Relaxed structures: Ge4S3Se

In Ge4S3Se, every Ge atom was replaced by Cd, Sn or Pb. Each began in the structure of Ge4S3Se, and the atoms and the lattice relaxed within its symmetry.

Cd4S3Se (R-3m), relaxed in PBEsol (VASP):
{"group": "R-3m", "cell": {"a": 3.863, "c": 37.935}, "sites": [["Cd", "6c", 0, 0, 0.1259], ["Cd", "6c", 0, 0, 0.3776], ["S", "3b", 0, 0, 0.5], ["S", "6c", 0, 0, 0.2483], ["Se", "3a", 0, 0, 0]]}

Sn4S3Se (R-3m), unstable to distortion according to a learned potential, relaxed in PBEsol (VASP):
{"group": "R-3m", "cell": {"a": 4.099, "c": 40.116}, "sites": [["S", "3b", 0, 0, 0.5], ["S", "6c", 0, 0, 0.2482], ["Se", "3a", 0, 0, 0], ["Sn", "6c", 0, 0, 0.1259], ["Sn", "6c", 0, 0, 0.3777]]}

Sn4S3Se (R-3m), held on the lattice of Ge4S3Se, relaxed in PBEsol (VASP):
{"group": "R-3m", "cell": {"a": 3.816, "c": 37.334}, "sites": [["S", "3b", 0, 0, 0.5], ["S", "6c", 0, 0, 0.2477], ["Se", "3a", 0, 0, 0], ["Sn", "6c", 0, 0, 0.1261], ["Sn", "6c", 0, 0, 0.3781]]}
